Relaxed structures: Y4Se3S

In Y4Se3S, every Y atom was replaced by Sc or La. Each began in the structure of Y4Se3S, and the atoms and the lattice relaxed within its symmetry.

Y4Se3S (Pm-3m), relaxed in r2SCAN-L (VASP):
{"group": "Pm-3m", "cell": {"a": 5.696}, "sites": [["S", "1b", 0.5, 0.5, 0.5], ["Se", "3d", 0, 0, 0.5], ["Y", "1a", 0, 0, 0], ["Y", "3c", 0, 0.5, 0.5]]}

Y4Se3S (Pm-3m), relaxed in revTPSS (VASP):
{"group": "Pm-3m", "cell": {"a": 5.688}, "sites": [["S", "1b", 0.5, 0.5, 0.5], ["Se", "3d", 0, 0, 0.5], ["Y", "1a", 0, 0, 0], ["Y", "3c", 0, 0.5, 0.5]]}

Y4Se3S (Pm-3m), relaxed in LDA (CP2K):
{"group": "Pm-3m", "cell": {"a": 5.58}, "sites": [["S", "1b", 0.5, 0.5, 0.5], ["Se", "3d", 0, 0, 0.5], ["Y", "1a", 0, 0, 0], ["Y", "3c", 0, 0.5, 0.5]]}

Sc4Se3S (Pm-3m), relaxed in r2SCAN (our DFT code):
{"group": "Pm-3m", "cell": {"a": 5.403}, "sites": [["S", "1b", 0.5, 0.5, 0.5], ["Sc", "1a", 0, 0, 0], ["Sc", "3c", 0, 0.5, 0.5], ["Se", "3d", 0, 0, 0.5]]}

Sc4Se3S (Pm-3m), relaxed in r2SCAN-L (VASP):
{"group": "Pm-3m", "cell": {"a": 5.402}, "sites": [["S", "1b", 0.5, 0.5, 0.5], ["Sc", "1a", 0, 0, 0], ["Sc", "3c", 0, 0.5, 0.5], ["Se", "3d", 0, 0, 0.5]]}

Sc4Se3S (Pm-3m), relaxed in revTPSS (VASP):
{"group": "Pm-3m", "cell": {"a": 5.39}, "sites": [["S", "1b", 0.5, 0.5, 0.5], ["Sc", "1a", 0, 0, 0], ["Sc", "3c", 0, 0.5, 0.5], ["Se", "3d", 0, 0, 0.5]]}

Sc4Se3S (Pm-3m), relaxed in LDA (CP2K):
{"group": "Pm-3m", "cell": {"a": 5.286}, "sites": [["S", "1b", 0.5, 0.5, 0.5], ["Sc", "1a", 0, 0, 0], ["Sc", "3c", 0, 0.5, 0.5], ["Se", "3d", 0, 0, 0.5]]}

La4Se3S (Pm-3m), relaxed in r2SCAN (our DFT code):
{"group": "Pm-3m", "cell": {"a": 6.056}, "sites": [["La", "1a", 0, 0, 0], ["La", "3c", 0, 0.5, 0.5], ["S", "1b", 0.5, 0.5, 0.5], ["Se", "3d", 0, 0, 0.5]]}

La4Se3S (Pm-3m), relaxed in PBEsol (our DFT code):
{"group": "Pm-3m", "cell": {"a": 5.969}, "sites": [["La", "1a", 0, 0, 0], ["La", "3c", 0, 0.5, 0.5], ["S", "1b", 0.5, 0.5, 0.5], ["Se", "3d", 0, 0, 0.5]]}

La4Se3S (Pm-3m), relaxed in r2SCAN-L (VASP):
{"group": "Pm-3m", "cell": {"a": 6.041}, "sites": [["La", "1a", 0, 0, 0], ["La", "3c", 0, 0.5, 0.5], ["S", "1b", 0.5, 0.5, 0.5], ["Se", "3d", 0, 0, 0.5]]}

La4Se3S (Pm-3m), relaxed in revTPSS (VASP):
{"group": "Pm-3m", "cell": {"a": 6.022}, "sites": [["La", "1a", 0, 0, 0], ["La", "3c", 0, 0.5, 0.5], ["S", "1b", 0.5, 0.5, 0.5], ["Se", "3d", 0, 0, 0.5]]}

La4Se3S (Pm-3m), relaxed in LDA (CP2K):
{"group": "Pm-3m", "cell": {"a": 5.946}, "sites": [["La", "1a", 0, 0, 0], ["La", "3c", 0, 0.5, 0.5], ["S", "1b", 0.5, 0.5, 0.5], ["Se", "3d", 0, 0, 0.5]]}

La4Se3S (Pm-3m), held on the lattice of Y4Se3S, relaxed in r2SCAN (our DFT code):
{"group": "Pm-3m", "cell": {"a": 5.706}, "sites": [["La", "1a", 0, 0, 0], ["La", "3c", 0, 0.5, 0.5], ["S", "1b", 0.5, 0.5, 0.5], ["Se", "3d", 0, 0, 0.5]]}

La4Se3S (Pm-3m), held on the lattice of Y4Se3S, relaxed in PBEsol (our DFT code):
{"group": "Pm-3m", "cell": {"a": 5.637}, "sites": [["La", "1a", 0, 0, 0], ["La", "3c", 0, 0.5, 0.5], ["S", "1b", 0.5, 0.5, 0.5], ["Se", "3d", 0, 0, 0.5]]}

La4Se3S (Pm-3m), held on the lattice of Y4Se3S, relaxed in r2SCAN-L (VASP):
{"group": "Pm-3m", "cell": {"a": 5.696}, "sites": [["La", "1a", 0, 0, 0], ["La", "3c", 0, 0.5, 0.5], ["S", "1b", 0.5, 0.5, 0.5], ["Se", "3d", 0, 0, 0.5]]}

La4Se3S (Pm-3m), held on the lattice of Y4Se3S, relaxed in revTPSS (VASP):
{"group": "Pm-3m", "cell": {"a": 5.688}, "sites": [["La", "1a", 0, 0, 0], ["La", "3c", 0, 0.5, 0.5], ["S", "1b", 0.5, 0.5, 0.5], ["Se", "3d", 0, 0, 0.5]]}

La4Se3S (Pm-3m), held on the lattice of Y4Se3S, relaxed in LDA (CP2K):
{"group": "Pm-3m", "cell": {"a": 5.581}, "sites": [["La", "1a", 0, 0, 0], ["La", "3c", 0, 0.5, 0.5], ["S", "1b", 0.5, 0.5, 0.5], ["Se", "3d", 0, 0, 0.5]]}
